Relaxed structures: AgZn2Ga

In AgZn2Ga, every Zn atom was replaced by Mg, Cd or Hg. Each began in the structure of AgZn2Ga, and the atoms and the lattice relaxed within its symmetry.

AgZn2Ga (R3m), relaxed in SOGGA (VASP):
{"group": "R3m", "cell": {"a": 2.875, "c": 25.63}, "sites": [["Ag", "3a", 0, 0, 0], ["Ga", "3a", 0, 0, 0.8336], ["Zn", "3a", 0, 0, 0.2503], ["Zn", "3a", 0, 0, 0.4169]]}

AgZn2Ga (R3m), relaxed in r2SCAN+SOC (our DFT code):
{"group": "R3m", "cell": {"a": 2.919, "c": 25.734}, "sites": [["Ag", "3a", 0, 0, 0.0001], ["Ga", "3a", 0, 0, 0.1664], ["Zn", "3a", 0, 0, 0.5828], ["Zn", "3a", 0, 0, 0.7501]]}

AgMg2Ga (R3m), relaxed in PBEsol (our DFT code):
{"group": "R3m", "cell": {"a": 3.082, "c": 27.051}, "sites": [["Ag", "3a", 0, 0, 0.9999], ["Ga", "3a", 0, 0, 0.8336], ["Mg", "3a", 0, 0, 0.2511], ["Mg", "3a", 0, 0, 0.4161]]}

AgMg2Ga (R3m), relaxed in SOGGA (VASP):
{"group": "R3m", "cell": {"a": 3.058, "c": 27.15}, "sites": [["Ag", "3a", 0, 0, 0], ["Ga", "3a", 0, 0, 0.1664], ["Mg", "3a", 0, 0, 0.584], ["Mg", "3a", 0, 0, 0.7488]]}

AgMg2Ga (R3m), relaxed in r2SCAN+SOC (our DFT code):
{"group": "R3m", "cell": {"a": 3.101, "c": 27.108}, "sites": [["Ag", "3a", 0, 0, 0.0001], ["Ga", "3a", 0, 0, 0.1664], ["Mg", "3a", 0, 0, 0.5832], ["Mg", "3a", 0, 0, 0.7496]]}

AgMg2Ga (R3m), relaxed in LDA (CP2K):
{"group": "R3m", "cell": {"a": 3.068, "c": 26.88}, "sites": [["Ag", "3a", 0, 0, 0.9999], ["Ga", "3a", 0, 0, 0.1664], ["Mg", "3a", 0, 0, 0.5844], ["Mg", "3a", 0, 0, 0.7486]]}

AgCd2Ga (R3m), relaxed in PBEsol (our DFT code):
{"group": "R3m", "cell": {"a": 3.07, "c": 27.638}, "sites": [["Ag", "3a", 0, 0, 0.0001], ["Cd", "3a", 0, 0, 0.2514], ["Cd", "3a", 0, 0, 0.4156], ["Ga", "3a", 0, 0, 0.8335]]}

AgCd2Ga (R3m), relaxed in SOGGA (VASP):
{"group": "R3m", "cell": {"a": 3.044, "c": 27.654}, "sites": [["Ag", "3a", 0, 0, 0.9999], ["Cd", "3a", 0, 0, 0.5842], ["Cd", "3a", 0, 0, 0.7487], ["Ga", "3a", 0, 0, 0.1665]]}

AgCd2Ga (R3m), relaxed in r2SCAN+SOC (our DFT code):
{"group": "R3m", "cell": {"a": 3.107, "c": 27.803}, "sites": [["Ag", "3a", 0, 0, 0.9999], ["Cd", "3a", 0, 0, 0.5842], ["Cd", "3a", 0, 0, 0.7487], ["Ga", "3a", 0, 0, 0.1665]]}

AgCd2Ga (R3m), relaxed in LDA (CP2K):
{"group": "R3m", "cell": {"a": 3.053, "c": 27.417}, "sites": [["Ag", "3a", 0, 0, 0.9999], ["Cd", "3a", 0, 0, 0.5843], ["Cd", "3a", 0, 0, 0.7486], ["Ga", "3a", 0, 0, 0.1665]]}

AgHg2Ga (R3m), unstable to distortion according to a learned potential, relaxed in PBEsol (our DFT code):
{"group": "R3m", "cell": {"a": 3.167, "c": 27.183}, "sites": [["Ag", "3a", 0, 0, 0.0001], ["Ga", "3a", 0, 0, 0.8336], ["Hg", "3a", 0, 0, 0.2509], ["Hg", "3a", 0, 0, 0.4161]]}

AgHg2Ga (R3m), unstable to distortion according to a learned potential, relaxed in SOGGA (VASP):
{"group": "R3m", "cell": {"a": 3.136, "c": 27.208}, "sites": [["Ag", "3a", 0, 0, 0.0001], ["Ga", "3a", 0, 0, 0.8336], ["Hg", "3a", 0, 0, 0.2508], ["Hg", "3a", 0, 0, 0.4162]]}

AgHg2Ga (R3m), unstable to distortion according to a learned potential, relaxed in r2SCAN+SOC (our DFT code):
{"group": "R3m", "cell": {"a": 3.256, "c": 26.705}, "sites": [["Ag", "3a", 0, 0, 0.0001], ["Ga", "3a", 0, 0, 0.8336], ["Hg", "3a", 0, 0, 0.2504], ["Hg", "3a", 0, 0, 0.4167]]}

AgHg2Ga (R3m), unstable to distortion according to a learned potential, relaxed in HSE06 (our DFT code):
{"group": "R3m", "cell": {"a": 3.257, "c": 27.313}, "sites": [["Ag", "3a", 0, 0, 0.0001], ["Ga", "3a", 0, 0, 0.8336], ["Hg", "3a", 0, 0, 0.2504], ["Hg", "3a", 0, 0, 0.4166]]}

AgHg2Ga (R3m), unstable to distortion according to a learned potential, relaxed in LDA (CP2K):
{"group": "R3m", "cell": {"a": 3.151, "c": 26.755}, "sites": [["Ag", "3a", 0, 0, 0.9999], ["Ga", "3a", 0, 0, 0.1665], ["Hg", "3a", 0, 0, 0.5836], ["Hg", "3a", 0, 0, 0.7494]]}

AgCd2Ga (R3m), held on the lattice of AgZn2Ga, relaxed in r2SCAN (our DFT code):
{"group": "R3m", "cell": {"a": 2.919, "c": 25.743}, "sites": [["Ag", "3a", 0, 0, 0], ["Cd", "3a", 0, 0, 0.5827], ["Cd", "3a", 0, 0, 0.7502], ["Ga", "3a", 0, 0, 0.1664]]}

AgCd2Ga (R3m), held on the lattice of AgZn2Ga, relaxed in PBEsol (our DFT code):
{"group": "R3m", "cell": {"a": 2.902, "c": 25.596}, "sites": [["Ag", "3a", 0, 0, 0.0001], ["Cd", "3a", 0, 0, 0.2498], ["Cd", "3a", 0, 0, 0.4173], ["Ga", "3a", 0, 0, 0.8335]]}

AgCd2Ga (R3m), held on the lattice of AgZn2Ga, relaxed in SOGGA (VASP):
{"group": "R3m", "cell": {"a": 2.875, "c": 25.623}, "sites": [["Ag", "3a", 0, 0, 0.0001], ["Cd", "3a", 0, 0, 0.2497], ["Cd", "3a", 0, 0, 0.4174], ["Ga", "3a", 0, 0, 0.8335]]}

AgCd2Ga (R3m), held on the lattice of AgZn2Ga, relaxed in r2SCAN+SOC (our DFT code):
{"group": "R3m", "cell": {"a": 2.919, "c": 25.735}, "sites": [["Ag", "3a", 0, 0, 0], ["Cd", "3a", 0, 0, 0.2498], ["Cd", "3a", 0, 0, 0.4173], ["Ga", "3a", 0, 0, 0.8336]]}

AgCd2Ga (R3m), held on the lattice of AgZn2Ga, relaxed in LDA (CP2K):
{"group": "R3m", "cell": {"a": 2.88, "c": 25.259}, "sites": [["Ag", "3a", 0, 0, 0.0001], ["Cd", "3a", 0, 0, 0.2495], ["Cd", "3a", 0, 0, 0.4176], ["Ga", "3a", 0, 0, 0.8335]]}
